Computed properties of Co2PtPd2Ni3 (Pmm2)

This crystal was derived from Fe2PtPd2Ni3 (Pmm2; itself made from Ni3Fe by substitution) by replacing Fe by Co.

Structure relaxed by PBEsol in the program VASP. Relaxed separately: the machine-learned potential PET-OMat-S.

Computing times, on virtual CPUs of a shared server
Method | k-points | Work | Runs | Total CPU time
PBEsol (VASP) | 10×10×5 | 5 cells of 8 atoms, relaxed | 39 | 10 h
PET-OMat-S | n/a | 5 cells of 8 atoms, relaxed, some with phonons and elastic constants | 266 | 1.6 min
This crystal was computed as one of a series. A total includes any relaxation, mostly from another method's geometry, and further runs for band edges, spin states, other properties or references, whose cells and meshes can differ.

The density of states is a broadened average over interpolated bands, and can be 20% or more from the value at the Fermi level itself. The spins were started parallel, and another order may lie lower.

The crystal is orthorhombic (Pmm2). Its primitive cell in fractional coordinates:
a, b, c = 3.687, 3.597, 7.347 Å; α, β, γ = 90°, 90°, 90°
Co 0 0 0.0014
Co 0 0 0.5001
Ni 0.5 0 0.7393
Ni 0.5 0 0.2602
Ni 0.5 0.5 0.4999
Pd 0 0.5 0.7405
Pd 0.5 0.5 0.9986
Pt 0 0.5 0.26

Property | PBEsol | PET-OMat-S
Formation energy (eV/atom) | 0.018 | 0.004
Spin moment per atom (μB) | 0.88 | n/a
Volume per atom (Å³) | 12.18 | 12.68
Bulk modulus (GPa) | n/a | 172
Density of states at E_F (states/eV per atom) | 1.44 | n/a

It has no band gap in PBEsol, and the states at the Fermi level are mainly Co d and Ni d.

At 0 K, PET-OMat-S finds no imaginary vibration in a supercell of 32 atoms.